Trigonal ZnTlInO4 from first principles

ZnTlInO4 was derived from ZnTlAlO4 (R3m; itself made from InGaZnO4 by substitution) by replacing Al by In.

The geometry is from PBE (420 eV cutoff) under symmetry constraints. Single-point runs followed with the hybrid PBE0. Values from the machine-learned potential SevenNet-l3i5+D3(BJ) and r2SCAN follow a separate relaxation.

Computing times, on virtual CPUs of a shared Intel Xeon (Granite Rapids) server
Method | k-points | One run
PBE | 8×8×8 | 63 s on 1 CPU
r2SCAN | 8×8×8 | 42 s on 1 CPU
PBE0 | 5×5×5 | 2 min on 2 CPUs
SevenNet-l3i5+D3(BJ) | n/a | 1 s on 1 CPU
One run is the wall time to compute the 7-atom cell from scratch, at fixed geometry with those k-points, plus any analysis of its bands, orbitals and charges, which differs between methods.

Spin-orbit coupling is left out of the properties listed below, though the crystal holds Tl.

Property | Method and value
Band gap (eV) | PBE gives 0.00, PBE0 gives 1.84, r2SCAN gives 0.37
Formation energy (eV/atom) | PBE gives −1.132, SevenNet-l3i5+D3(BJ) gives −1.220, r2SCAN gives −1.340
Volume per atom (Å³) | PBE gives 14.18, SevenNet-l3i5+D3(BJ) gives 13.95, r2SCAN gives 13.60
Bulk modulus (GPa) | PBE gives 122, SevenNet-l3i5+D3(BJ) gives 129
Harmonic-mean electron mass (m_e) | r2SCAN gives 0.116
Harmonic-mean hole mass (m_e) | r2SCAN gives 0.47
Shear modulus (GPa) | PBE gives 35, SevenNet-l3i5+D3(BJ) gives 35

It has no band gap in PBE.

At 0 K, PBE finds no imaginary vibration at the zone centre.

The crystal is trigonal (R3m). Its primitive cell in extended XYZ format, in Å:
7
Lattice="-1.7913 3.1026 0 1.7913 3.1026 0 -1.7913 -1.0342 -8.93" pbc="T T T"
O 0 2.068 -1.094
O -1.791 3.103 -7.839
O 0 2.068 -5.524
O -1.791 3.103 -3.488
In -1.791 3.103 -5.692
Zn 0 2.068 -3.099
Tl -1.791 3.103 -0.054

Tl has 6 O at 2.31 to 2.36 Å; Zn has 5 O at 2.01 to 2.42 Å; In has 5 O at 2.08 to 2.20 Å.